Relaxed structures: W4N3

In W4N3 at 4 GPa, every W atom was replaced by Cr, Nb or Mo. Each began in the structure of W4N3, and the atoms and the lattice relaxed at 4 GPa within its symmetry.

W4N3 (I4/mmm), at 4 GPa, relaxed in PBEsol (VASP):
{"group": "I4/mmm", "cell": {"a": 4.209, "c": 8.569}, "sites": [["N", "2a", 0, 0, 0], ["N", "4d", 0, 0.5, 0.25], ["W", "4c", 0, 0.5, 0], ["W", "4e", 0, 0, 0.2731]]}

Nb4N3 (I4/mmm), at 4 GPa, relaxed in r2SCAN (VASP):
{"group": "I4/mmm", "cell": {"a": 4.376, "c": 8.579}, "sites": [["N", "2a", 0, 0, 0], ["N", "4d", 0, 0.5, 0.25], ["Nb", "4c", 0, 0.5, 0], ["Nb", "4e", 0, 0, 0.2598]]}

Nb4N3 (I4/mmm), at 4 GPa, relaxed in PBE (Quantum ESPRESSO):
{"group": "I4/mmm", "cell": {"a": 4.38, "c": 8.613}, "sites": [["N", "2a", 0, 0, 0], ["N", "4d", 0, 0.5, 0.25], ["Nb", "4c", 0, 0.5, 0], ["Nb", "4e", 0, 0, 0.2546]]}

Mo4N3 (I4/mmm), at 4 GPa, relaxed in r2SCAN (VASP):
{"group": "I4/mmm", "cell": {"a": 4.253, "c": 8.413}, "sites": [["Mo", "4c", 0, 0.5, 0], ["Mo", "4e", 0, 0, 0.2699], ["N", "2a", 0, 0, 0], ["N", "4d", 0, 0.5, 0.25]]}

Mo4N3 (I4/mmm), at 4 GPa, relaxed in PBE (Quantum ESPRESSO):
{"group": "I4/mmm", "cell": {"a": 4.251, "c": 8.442}, "sites": [["Mo", "4c", 0, 0.5, 0], ["Mo", "4e", 0, 0, 0.2646], ["N", "2a", 0, 0, 0], ["N", "4d", 0, 0.5, 0.25]]}

Mo4N3 (I4/mmm), at 4 GPa, relaxed in PBEsol (VASP):
{"group": "I4/mmm", "cell": {"a": 4.218, "c": 8.372}, "sites": [["Mo", "4c", 0, 0.5, 0], ["Mo", "4e", 0, 0, 0.2634], ["N", "2a", 0, 0, 0], ["N", "4d", 0, 0.5, 0.25]]}
